Crystal record: Nb2RuN (P-6m2)

Nb2RuN was built from Mo2RuN (P-6m2) by replacing Mo by Nb.

We optimised the atoms and lattice with plane-wave r2SCAN in our DFT code, keeping the symmetry. For comparison we relaxed it with the hybrid HSE06 (our DFT code).

Computing times, on virtual CPUs of a shared AMD EPYC server
Method | k-points | One run
r2SCAN (our DFT code) | 15×15×5 | 27 s on 1 CPU
MS-PBEl (VASP) | 15×15×5 | not given
r2SCAN+rVV10 (our DFT code) | 15×15×5 | 14 s on 1 CPU
HSE06 (our DFT code) | 12×12×4 | 50 s on 2 CPUs
HSEsol (our DFT code) | 12×12×4 | 46 s on 2 CPUs
One run is the wall time to compute the 4-atom cell from scratch, at fixed geometry with those k-points, plus any analysis of its bands, orbitals and charges, which differs between methods.

The plasma energy is the unscreened one, from the bands' slopes on the Fermi surface, which was sampled on a fine grid of its own, and not on the k-mesh. It is not the plasmon's energy, which is shifted by transitions between bands. Among metals that have been measured, Drude fits to optical data mostly come within 10% of such values for simple and noble metals. They are up to about 40% lower for transition metals and their compounds, and lower still for strongly correlated ones. The mean over directions is a root mean square, and can be far from the value in any one direction: here the values in the basal plane and along c differ by a factor of up to 1.7. The product ρλ of resistivity and mean free path follows from the Fermi surface alone, which was sampled on a fine grid of its own, and not on the k-mesh. It assumes one mean free path λ for all electrons, and gives neither ρ nor λ by itself. The smaller it is, the less resistivity a thin film's or wire's surfaces add. As a guide to real films it is rough: among metals that have been measured, fits to resistivity against thickness match it for some, and are larger for most, at times tenfold. The mean over directions is a harmonic one, and can be far from the value in any one direction: here the values in the basal plane and along c differ by a factor of up to 2.4. HSE06 tends to make a metal's bands too wide and its moments too large, so a GGA is often nearer to measurement.

Formation energy (eV/atom): r2SCAN gives −0.500, HSE06 gives −0.471
Volume per atom (Å³): r2SCAN gives 13.54, HSE06 gives 13.29
Drude plasma energy (mean over directions), in eV: r2SCAN gives 4.59
Resistivity times mean free path, ρλ (mean over directions), in 10⁻¹⁶ Ω m²: r2SCAN gives 7.85

It has no band gap in r2SCAN, and the states at the Fermi level are mainly Nb d and Ru d. It has none in HSE06 or HSEsol either. LDA in the program VASP disagrees on the formation energy, giving −0.628 eV/atom.

At 0 K, PBEsol in our DFT code finds it unstable, with imaginary vibration at the zone centre (down to 84i cm⁻¹).

data_Nb2RuN
_symmetry_space_group_name_H-M 'P-6m2'
_symmetry_Int_Tables_number 187
_cell_length_a 2.923
_cell_length_b 2.923
_cell_length_c 7.318
_cell_angle_alpha 90
_cell_angle_beta 90
_cell_angle_gamma 120
loop_
_atom_site_label
_atom_site_fract_x
_atom_site_fract_y
_atom_site_fract_z
N1 0.6667 0.3333 0.5
Nb1 0 0 0.3031
Ru1 0.3333 0.6667 0